Trigonal As2AlB3N6 from first principles

This crystal was built from Ga2AlB3N6 (P3m1; itself made from BN by substitution) by replacing Ga by As.

Method
We optimised the atoms and lattice with plane-wave PBE+D3(BJ) in VASP, keeping the symmetry.

Computing times, on virtual CPUs of a shared server
Method | k-points | One run
PBE+D3(BJ) (VASP) | 12×12×2 | 3.4 min on 1 CPU
One run is the wall time to compute the 12-atom cell from scratch, at fixed geometry with those k-points, plus any analysis of its bands, orbitals and charges, which differs between methods.

An atom moved by 1.0 Å as the cell relaxed, so its bonds may not be those that it was built with. A machine-learned potential finds that this structure, once disturbed, distorts and gains at least 187 meV per atom. The density of states is a broadened average over interpolated bands, and can be 20% or more from the value at the Fermi level itself.

Properties
Property | PBE+D3(BJ)
Formation energy (eV/atom) | −0.177
Volume per atom (Å³) | 10.86
Density of states within 0.4 eV of E_F (states/eV per atom) | 0.18

It has no band gap in PBE+D3(BJ), and the states at the Fermi level are mainly N p.

Structure
The crystal is trigonal (P3m1). Its primitive cell in POSCAR format:
As2AlB3N6
1.0
2.6698 0 0
-1.3349 2.3122 0
0 0 21.1074
B N Al As
3 6 1 2
Direct
0 0 0.0879
0 0 0.5641
0 0 0.9288
0.6667 0.3333 0.0878
0.3333 0.6667 0.3084
0.6667 0.3333 0.4281
0.3333 0.6667 0.5651
0.6667 0.3333 0.7102
0.3333 0.6667 0.929
0 0 0.3833
0 0 0.2474
0 0 0.7599